Relaxed structures: MgRh4In3

One point defect at a time was put into MgRh4In3: In-on-Mg antisite; Rh vacancy; Mg-on-In antisite (site 1 of 2). The perfect cell has 32 atoms. Its lattice was held, and the atoms relaxed.

MgRh4In3 (I4/mmm), relaxed in PBEsol:
{"group": "I4/mmm", "cell": {"a": 4.472, "c": 12.64}, "sites": [["In", "2b", 0, 0, 0.5], ["In", "4e", 0, 0, 0.2476], ["Mg", "2a", 0, 0, 0], ["Rh", "8g", 0, 0.5, 0.125]]}

A neutral In-on-Mg antisite in MgRh4In3 (I4/mmm), 32-atom cell, relaxed in r2SCAN:
{"group": "I4/mmm", "cell": {"a": 6.352, "c": 25.391}, "sites": [["In", "2a", 0, 0, 0], ["In", "4c", 0, 0.5, 0], ["In", "4e", 0, 0, 0.1257], ["In", "4e", 0, 0, 0.25], ["In", "4e", 0, 0, 0.3759], ["In", "8g", 0, 0.5, 0.1268], ["Mg", "2b", 0, 0, 0.5], ["Mg", "4d", 0, 0.5, 0.25], ["Rh", "16m", 0.2494, 0.2494, 0.3122], ["Rh", "16m", 0.2495, 0.2495, 0.0626]]}

A neutral In-on-Mg antisite in MgRh4In3 (I4/mmm), 32-atom cell, relaxed in PBEsol:
{"group": "I4/mmm", "cell": {"a": 6.324, "c": 25.28}, "sites": [["In", "2a", 0, 0, 0], ["In", "4c", 0, 0.5, 0], ["In", "4e", 0, 0, 0.1257], ["In", "4e", 0, 0, 0.2499], ["In", "4e", 0, 0, 0.376], ["In", "8g", 0, 0.5, 0.1267], ["Mg", "2b", 0, 0, 0.5], ["Mg", "4d", 0, 0.5, 0.25], ["Rh", "16m", 0.2493, 0.2493, 0.3123], ["Rh", "16m", 0.2493, 0.2493, 0.0627]]}

A neutral Rh vacancy in MgRh4In3 (I4/mmm), 32-atom cell, relaxed in r2SCAN:
31
Lattice="-4.4912 4.4912 0 -4.4912 -4.4912 0 0 4.4912 12.6956" pbc="T T T"
Rh -4.491 -2.246 1.586
Rh -6.737 0 1.6
Rh -2.246 0 1.568
Rh -4.491 2.246 1.586
In -4.491 0 3.147
In -4.492 4.491 3.147
In -6.737 2.243 3.209
In -2.246 2.248 3.209
Rh -2.246 0 4.745
Rh -4.491 -2.246 4.796
Rh -6.737 0 4.772
Rh -4.491 2.246 4.796
Mg -2.246 2.239 6.349
Mg -6.737 2.252 6.349
In -4.459 0 6.369
In -4.523 4.491 6.369
Rh -4.491 2.246 7.942
Rh -2.246 4.491 7.938
Rh -4.491 6.737 7.942
In -4.476 0 9.537
In -2.246 2.212 9.474
In -6.737 2.28 9.474
In -4.507 4.491 9.537
Rh -4.491 2.246 11.083
Rh -6.737 4.491 11.108
Rh -2.246 4.491 11.104
Rh -4.491 6.737 11.083
In -6.737 2.245 12.691
In -2.246 2.246 12.691
Mg -4.49 4.491 12.691
Mg -0.002 4.491 12.691

A neutral Rh vacancy in MgRh4In3 (I4/mmm), 32-atom cell, relaxed in PBEsol:
31
Lattice="-4.472 4.472 0 -4.472 -4.472 0 0 4.472 12.6401" pbc="T T T"
Rh -4.472 -2.236 1.58
Rh -6.708 0 1.592
Rh -2.236 0 1.566
Rh -4.472 2.236 1.58
In -4.474 0 3.135
In -4.47 4.472 3.135
In -6.708 2.231 3.195
In -2.236 2.241 3.195
Rh -2.236 0 4.713
Rh -4.472 -2.236 4.775
Rh -6.708 0 4.756
Rh -4.472 2.236 4.775
In -4.437 0 6.344
Mg -2.236 2.218 6.329
Mg -6.708 2.254 6.329
In -4.507 4.472 6.344
Rh -4.472 2.236 7.908
Rh -2.236 4.472 7.906
Rh -4.472 6.708 7.908
In -2.236 2.197 9.43
In -6.708 2.274 9.43
In -4.451 0 9.49
In -4.493 4.472 9.49
Rh -4.472 2.236 11.031
Rh -2.236 4.472 11.048
Rh -4.472 6.708 11.031
Rh -6.708 4.472 11.067
In -2.236 2.239 12.634
Mg -4.468 4.472 12.634
Mg -0.004 4.472 12.634
In -2.236 6.705 12.634

A neutral Mg-on-In antisite (site 1 of 2) in MgRh4In3 (I4/mmm), 32-atom cell, relaxed in r2SCAN:
{"group": "I4/mmm", "cell": {"a": 6.352, "c": 25.391}, "sites": [["In", "2b", 0, 0, 0.5], ["In", "4d", 0, 0.5, 0.25], ["In", "4e", 0, 0, 0.1243], ["In", "4e", 0, 0, 0.3741], ["In", "8g", 0, 0.5, 0.1232], ["Mg", "2a", 0, 0, 0], ["Mg", "4c", 0, 0.5, 0], ["Mg", "4e", 0, 0, 0.25], ["Rh", "16m", 0.2494, 0.2494, 0.1873], ["Rh", "16m", 0.2499, 0.2499, 0.438]]}

A neutral Mg-on-In antisite (site 1 of 2) in MgRh4In3 (I4/mmm), 32-atom cell, relaxed in PBEsol:
{"group": "I4/mmm", "cell": {"a": 6.324, "c": 25.28}, "sites": [["In", "2b", 0, 0, 0.5], ["In", "4d", 0, 0.5, 0.25], ["In", "4e", 0, 0, 0.1243], ["In", "4e", 0, 0, 0.3741], ["In", "8g", 0, 0.5, 0.1233], ["Mg", "2a", 0, 0, 0], ["Mg", "4c", 0, 0.5, 0], ["Mg", "4e", 0, 0, 0.25], ["Rh", "16m", 0.2493, 0.2493, 0.1873], ["Rh", "16m", 0.2497, 0.2497, 0.4379]]}
